Orthorhombic RuPdNiSi6 from first principles

This crystal was modelled from CoPdNiSi6 (Imm2; itself made from NiSi2 by substitution) by replacing Co by Ru.

We optimised the atoms and lattice with plane-wave r2SCAN in VASP, keeping the symmetry. For comparison we relaxed it with PBEsol (VASP) and the machine-learned potential PET-OMat-S.

Computing times, on virtual CPUs of a shared AMD EPYC server
Method | k-points | One run
r2SCAN (VASP) | 9×9×9 | 4.1 min on 8 CPUs
PBEsol (VASP) | 9×9×9 | 3.2 min on 2 CPUs
r2SCAN+rVV10 (VASP) | 9×9×9 | 6.1 min on 6 CPUs
PET-OMat-S | n/a | under 1 s on 1 CPU
One run is the wall time to compute the 9-atom cell from scratch, at fixed geometry with those k-points, plus any analysis of its bands, orbitals and charges, which differs between methods.

The properties listed below are for a state with no moment on Ni. The density of states is a broadened average over interpolated bands, and can be 20% or more from the value at the Fermi level itself.

The crystal is orthorhombic (Imm2). Its primitive cell in extended XYZ format, in Å:
9
Lattice="0 0 3.873 5.7032 0 0 -2.8516 5.9052 -1.9365" pbc="T T T"
Si 1.484 0.081 1.937
Si 4.22 0.081 1.937
Si 4.181 1.932 0
Si 1.522 1.932 0
Si 1.53 3.897 1.937
Si -1.53 3.897 1.937
Ru 0 0.024 0
Ni 2.852 1.978 1.937
Pd 0 3.895 0

Method | Formation energy (eV/atom) | Volume per atom (Å³) | Bulk modulus (GPa) | Density of states at E_F (states/eV per atom)
r2SCAN | −0.315 | 14.49 | n/a | 0.23
PBEsol | −0.413 | 14.44 | n/a | 0.23
PET-OMat-S | −0.323 | 14.81 | 145 | n/a

It has no band gap in r2SCAN.

At 0 K, PET-OMat-S finds no imaginary vibration in a supercell of 72 atoms.